Relaxed structures: GeSe

Sheets with different numbers of (100) layers were taken from layered GeSe, stacked as in the bulk. Each sheet stands free in vacuum, and its atoms and in-plane lattice relaxed.

A sheet of GeSe (Pnma), 1 layer, relaxed in rVV10:
4
Lattice="4.0048 0 0 0 4.3699 0 0 0 15.7743" pbc="T T F"
Ge 1.001 1.696 6.639
Se 3.004 4.296 6.588
Ge 3.004 3.881 9.135
Se 1.001 2.111 9.186

A sheet of GeSe (Pnma), 2 layers, relaxed in rVV10:
8
Lattice="3.9784 0 0 0 4.4413 0 0 0 21.4101" pbc="T T F"
Ge 0.995 1.718 6.563
Se 2.984 4.403 6.641
Se 0.995 2.178 9.102
Ge 2.984 3.929 9.204
Ge 0.995 0.512 12.206
Se 2.984 2.263 12.308
Se 0.995 0.038 14.769
Ge 2.984 2.723 14.848

A sheet of GeSe (Pnma), 3 layers, relaxed in rVV10:
12
Lattice="3.9636 0 0 0 4.4714 0 0 0 27.0459" pbc="T T F"
Ge 0.991 1.716 6.566
Se 2.973 4.432 6.661
Se 0.991 2.191 9.105
Ge 2.973 3.943 9.225
Ge 0.991 0.529 12.141
Se 2.973 2.263 12.342
Se 0.991 0.028 14.704
Ge 2.973 2.764 14.905
Ge 0.991 1.707 17.82
Se 2.973 4.427 17.941
Se 0.991 2.196 20.385
Ge 2.973 3.952 20.48

A sheet of GeSe (Pnma), 4 layers, relaxed in rVV10:
16
Lattice="3.9582 0 0 0 4.481 0 0 0 32.6817" pbc="T T F"
Ge 0.99 1.729 6.573
Se 2.969 4.454 6.673
Se 0.99 2.208 9.112
Ge 2.969 3.961 9.237
Ge 0.99 0.547 12.144
Se 2.969 2.28 12.352
Se 0.99 0.039 14.709
Ge 2.969 2.786 14.919
Ge 0.99 1.695 17.763
Se 2.969 4.442 17.973
Se 0.99 2.201 20.329
Ge 2.969 3.934 20.537
Ge 0.99 0.52 23.445
Se 2.969 2.273 23.57
Se 0.99 0.027 26.009
Ge 2.969 2.752 26.108
